Computed properties of RePtMo2S8 (P-6m2)

RePtMo2S8 was built from WTiMo2S8 (P-6m2; itself made from MoS2 by substitution) by replacing Ti by Hf, then replacing Hf by Pt, then replacing W by Re.

Method
The DFT code relaxed the cell in rVV10, with the DFT code's soft PAW datasets, plane waves to 420 eV, Gaussian smearing of 0.1 eV. A copy was also relaxed with the hybrid HSE06+D3(BJ).

Computing times, on virtual CPUs of a shared Intel Xeon server
Method | k-points | One run
rVV10 | 12×12×2 | 3.2 min on 2 CPUs
r2SCAN+D3(BJ) | 12×12×2 | 2.2 min on 2 CPUs
HSE06+D3(BJ) | 11×11×2 | 4.2 min on 16 CPUs
PBEsol+DMFT (w2dynamics) | 12×12×2 | not given
One run is the wall time to compute the 12-atom cell from scratch, at fixed geometry with those k-points, plus any analysis of its bands, orbitals and charges, which differs between methods. DMFT's k-points and times are for primitive cells, which can have fewer atoms, and one run covers its bands and all the iterations of its loop.

A machine-learned potential finds that this structure, once disturbed, distorts and gains at least 15 meV per atom. The formation energy's elemental references include the S8 molecule. HSE06+D3(BJ): In tests on layered crystals, this functional made a layer's own lattice about 1% too small, and put the layers about 3% too close. HSE06+D3(BJ) tends to make a metal's bands too wide and its moments too large, so a GGA is often nearer to measurement. Bulk RePtMo2S8 was computed with parallel spins. At its relaxed geometry under rVV10, one antiparallel start ends within 15 meV per magnetic atom, so the true order is left open. The geometry comes from the rVV10 functional, which tends to make lattice constants too large, by up to about 3%.

Structure
data_RePtMo2S8
_symmetry_space_group_name_H-M 'P-6m2'
_symmetry_Int_Tables_number 187
_cell_length_a 3.283
_cell_length_b 3.283
_cell_length_c 24.344
_cell_angle_alpha 90
_cell_angle_beta 90
_cell_angle_gamma 120
loop_
_atom_site_label
_atom_site_fract_x
_atom_site_fract_y
_atom_site_fract_z
S1 0.6667 0.3333 0.1873
S2 0.3333 0.6667 0.0642
S3 0.6667 0.3333 0.3152
S4 0.3333 0.6667 0.4383
Pt1 0.6667 0.3333 0
Mo1 0.3333 0.6667 0.2514
Re1 0.6667 0.3333 0.5

Stability
At 0 K, rVV10 finds no imaginary vibration at the zone centre.

Properties
Formation energy (eV/atom): rVV10 gives −0.522, HSE06+D3(BJ) gives −0.567
Spin moment per atom (μB): rVV10 gives 0.04, HSE06+D3(BJ) gives 0.08
Volume per atom (Å³): rVV10 gives 18.94, HSE06+D3(BJ) gives 17.03
Bulk modulus (GPa): rVV10 gives 49

It has no band gap in rVV10, and the states at the Fermi level are mainly S p and Re d. It has none in HSE06+D3(BJ) either. Dynamical mean-field theory (PBEsol+DMFT in w2dynamics; U = 3.2 eV and J = 0.53 eV on Mo d; a static U of 3 eV on S p) describes the paramagnet at 600 K. Such results depend on U and J, and some true Mott insulators stay metals. The paramagnet is a Fermi liquid. It has a mass enhancement of 1.0 and no large unscreened d moment.